Relaxed structures: InAl3P3As

In InAl3P3As, one Al atom in 12 (site 2 of 3) was replaced by Ga, Ge or Sn. All runs used one cell of 32 atoms, in which the atoms and the lattice relaxed.

InAl3P3As (P1), relaxed in r2SCAN:
32
Lattice="5.4081 -1.9894 6.792 6.6058 5.967 0.0029 -1.1994 7.9574 6.7901" pbc="T T T"
Al 2.94 1.989 1.69
As 5.364 5.967 2.112
Al 6.004 3.978 3.411
Al 6.004 7.956 3.411
P 1.741 1.99 3.712
P 8.347 3.978 3.714
P 1.741 5.968 3.712
In 2.432 3.979 5.1
In 9.038 5.967 5.103
In 2.432 7.957 5.101
P 4.95 0 5.547
P 4.949 3.978 5.547
P 4.949 7.957 5.547
Al 5.453 1.989 6.786
Al 5.452 5.967 6.786
Al -1.154 7.957 6.784
Al 5.452 9.946 6.786
P 7.764 1.989 7.306
P 7.764 5.967 7.306
P 1.157 7.957 7.304
P 7.764 9.946 7.306
Al 8.347 3.978 8.482
Al 1.741 5.968 8.479
Al 8.347 7.956 8.482
As 4.165 1.989 8.901
As 4.165 5.968 8.902
As 4.165 9.946 8.902
Al 4.805 3.978 10.201
Al 4.805 7.957 10.201
P 7.148 7.957 10.504
In 7.839 9.946 11.893
P 10.357 9.946 12.34

InAl3P3As (P1), relaxed in PBEsol:
32
Lattice="5.3949 -1.986 6.7736 6.5907 5.9565 0.002 -1.1982 7.9441 6.7731" pbc="T T T"
Al 2.932 1.985 1.683
As 5.352 5.957 2.106
Al 5.99 3.971 3.404
Al 5.989 7.942 3.405
P 1.739 1.987 3.707
P 8.33 3.971 3.709
P 1.738 5.958 3.707
In 2.427 3.972 5.087
In 9.018 5.957 5.088
In 2.426 7.944 5.087
P 4.933 0 5.533
P 4.933 3.971 5.533
P 4.932 7.943 5.534
Al 5.438 1.985 6.765
Al 5.438 5.957 6.766
Al -1.154 7.944 6.764
Al 5.437 9.928 6.766
P 7.747 1.985 7.282
P 7.747 5.957 7.282
P 1.155 7.944 7.281
P 7.746 9.929 7.282
Al 8.326 3.971 8.457
Al 1.734 5.958 8.456
Al 8.325 7.943 8.458
As 4.155 1.986 8.878
As 4.155 5.958 8.878
As 4.154 9.929 8.879
Al 4.793 3.972 10.177
Al 4.792 7.943 10.177
P 7.132 7.944 10.481
In 7.821 9.929 11.861
P 10.326 9.929 12.308

Ga substituting for Al (site 2 of 3) in InAl3P3As (P1), 1 in 12, relaxed in r2SCAN:
32
Lattice="5.4081 -1.9891 6.7906 6.6057 5.9661 0.003 -1.1992 7.9563 6.7885" pbc="T T T"
Al 2.939 1.987 1.691
As 5.363 5.967 2.109
Al 6.005 3.979 3.413
Al 6.003 7.955 3.41
P 1.74 1.989 3.712
P 8.347 3.979 3.716
P 1.741 5.967 3.712
In 2.432 3.978 5.099
In 9.041 5.967 5.103
In 2.431 7.957 5.099
P 4.949 0 5.543
P 4.949 3.978 5.547
P 4.948 7.956 5.546
Al 5.454 1.988 6.782
Al 5.453 5.968 6.785
Al -1.153 7.956 6.779
Al 5.454 9.943 6.785
P 7.766 1.988 7.305
P 7.764 5.966 7.305
P 1.158 7.956 7.302
P 7.765 9.945 7.306
Al 8.347 3.978 8.48
Al 1.74 5.969 8.48
Al 8.345 7.955 8.48
As 4.164 1.989 8.898
As 4.165 5.963 8.9
As 4.165 9.948 8.9
Al 4.807 3.977 10.201
Ga 4.805 7.956 10.195
P 7.148 7.956 10.503
In 7.838 9.944 11.89
P 10.356 9.943 12.338

Ga substituting for Al (site 2 of 3) in InAl3P3As (P1), 1 in 12, relaxed in PBEsol:
32
Lattice="5.3948 -1.9856 6.7715 6.5904 5.9553 0.0021 -1.1981 7.9426 6.771" pbc="T T T"
Al 2.931 1.983 1.684
As 5.351 5.956 2.102
Al 5.99 3.972 3.405
Al 5.989 7.94 3.403
P 1.738 1.985 3.707
P 8.329 3.972 3.71
P 1.739 5.957 3.707
In 2.427 3.971 5.085
In 9.02 5.956 5.088
In 2.425 7.944 5.085
P 4.934 0 5.525
P 4.932 3.971 5.533
P 4.931 7.942 5.532
Al 5.44 1.983 6.76
Al 5.438 5.958 6.765
Al -1.153 7.943 6.758
Al 5.439 9.926 6.765
P 7.749 1.984 7.28
P 7.746 5.956 7.28
P 1.155 7.942 7.278
P 7.748 9.928 7.281
Al 8.325 3.97 8.455
Al 1.734 5.959 8.456
Al 8.322 7.941 8.455
As 4.154 1.985 8.873
As 4.155 5.955 8.877
As 4.155 9.929 8.877
Al 4.794 3.97 10.176
Ga 4.792 7.942 10.17
P 7.129 7.942 10.478
In 7.819 9.926 11.856
P 10.325 9.925 12.305

Ge substituting for Al (site 2 of 3) in InAl3P3As (P1), 1 in 12, relaxed in r2SCAN:
32
Lattice="5.3942 -1.9869 6.8224 6.5838 5.9747 0.0115 -1.205 7.9879 6.8392" pbc="T T T"
Al 2.92 1.999 1.703
As 5.345 5.977 2.142
Al 5.999 3.997 3.441
Al 5.974 7.973 3.439
P 1.739 1.998 3.736
P 8.342 3.994 3.736
P 1.731 5.985 3.739
In 2.428 3.994 5.128
In 9.017 5.984 5.144
In 2.404 7.971 5.14
P 4.943 3.986 5.574
P 4.926 7.981 5.581
P 4.94 0.014 5.652
Al 5.442 5.981 6.799
Al 5.437 9.973 6.811
Al 5.433 2.016 6.853
Al -1.157 7.974 6.859
P 7.742 5.987 7.349
P 7.744 2.006 7.353
P 1.157 7.989 7.362
P 7.738 9.975 7.35
Al 8.321 3.997 8.534
Al 1.726 5.987 8.524
Al 8.298 7.983 8.53
As 4.158 5.925 8.905
As 4.154 10.042 8.925
As 4.134 2.006 8.967
Al 4.784 3.981 10.267
Ge 4.738 7.982 10.259
P 7.113 7.99 10.572
In 7.793 9.989 11.976
P 10.316 9.985 12.417

Ge substituting for Al (site 2 of 3) in InAl3P3As (P1), 1 in 12, relaxed in PBEsol:
32
Lattice="5.3916 -1.9781 6.7999 6.5722 5.9595 0.0213 -1.1849 7.9589 6.8029" pbc="T T T"
Al 2.909 1.986 1.698
As 5.339 5.965 2.128
Al 5.991 3.999 3.447
Al 5.97 7.95 3.432
P 1.738 1.993 3.728
P 8.326 3.982 3.739
P 1.739 5.962 3.724
In 2.436 3.98 5.105
In 9.009 5.967 5.123
In 2.419 7.935 5.118
P 4.946 0.013 5.592
P 4.933 3.988 5.569
P 4.924 7.963 5.566
Al 5.438 2.013 6.813
Al 5.447 5.977 6.782
Al -1.135 7.939 6.806
Al 5.446 9.939 6.794
P 7.74 1.997 7.327
P 7.744 5.97 7.318
P 1.17 7.961 7.318
P 7.744 9.952 7.324
Al 8.316 3.984 8.497
Al 1.735 5.972 8.486
Al 8.295 7.96 8.488
As 4.138 1.999 8.922
As 4.17 5.933 8.905
As 4.165 9.994 8.919
Al 4.796 3.961 10.236
Ge 4.773 7.962 10.217
P 7.119 7.961 10.536
In 7.803 9.957 11.93
P 10.308 9.945 12.381

Sn substituting for Al (site 2 of 3) in InAl3P3As (P1), 1 in 12, relaxed in r2SCAN:
32
Lattice="5.4197 -1.9795 6.8433 6.6128 5.9974 0.0263 -1.1954 8.0188 6.8657" pbc="T T T"
Al 2.902 2.018 1.701
As 5.367 6.013 2.169
Al 6.029 4.042 3.469
Al 6.013 8.003 3.466
P 1.75 2.011 3.752
P 8.373 4.013 3.762
P 1.746 6.008 3.758
In 2.441 4.009 5.148
In 9.021 6.01 5.182
In 2.454 7.968 5.186
P 4.962 4.011 5.591
P 4.972 8.012 5.615
P 4.91 0.034 5.747
Al 5.482 6.001 6.809
Al 5.478 10.021 6.819
Al 5.464 2.061 6.888
Al -1.143 7.996 6.909
P 7.775 2.039 7.377
P 7.771 6.019 7.399
P 1.176 8.027 7.393
P 7.771 10.013 7.385
Al 1.706 6.005 8.542
Al 8.361 4.023 8.571
Al 8.374 8.021 8.551
As 4.147 5.874 8.887
As 4.155 10.17 8.916
As 4.176 2.021 8.999
Al 4.824 3.985 10.311
Sn 4.776 8.015 10.285
P 7.28 8.032 10.643
In 7.872 10.06 12.048
P 10.394 10.057 12.475

Sn substituting for Al (site 2 of 3) in InAl3P3As (P1), 1 in 12, relaxed in PBEsol:
32
Lattice="5.4113 -1.9795 6.8187 6.5991 5.9809 0.0241 -1.1949 7.9965 6.8358" pbc="T T T"
Al 2.89 2.008 1.694
As 5.355 5.994 2.156
Al 6.017 4.031 3.462
Al 6.001 7.98 3.451
P 1.745 2.005 3.745
P 1.745 5.99 3.745
P 8.356 3.997 3.756
In 2.436 3.998 5.127
In 9.003 5.992 5.158
In 2.453 7.943 5.163
P 4.944 3.999 5.574
P 4.958 7.988 5.59
P 4.896 0.026 5.712
Al 5.471 5.986 6.782
Al 5.466 9.988 6.788
Al 5.455 2.052 6.854
Al -1.142 7.972 6.872
P 7.763 2.025 7.343
P 7.757 5.996 7.366
P 1.172 8.004 7.353
P 7.757 9.984 7.351
Al 8.345 4.005 8.533
Al 1.695 5.992 8.508
Al 8.357 7.995 8.508
As 4.136 5.863 8.861
As 4.141 10.136 8.88
As 4.169 2.01 8.961
Sn 4.78 7.995 10.243
Al 4.819 3.97 10.276
P 7.275 8.002 10.604
In 7.861 10.027 11.999
P 10.369 10.02 12.426
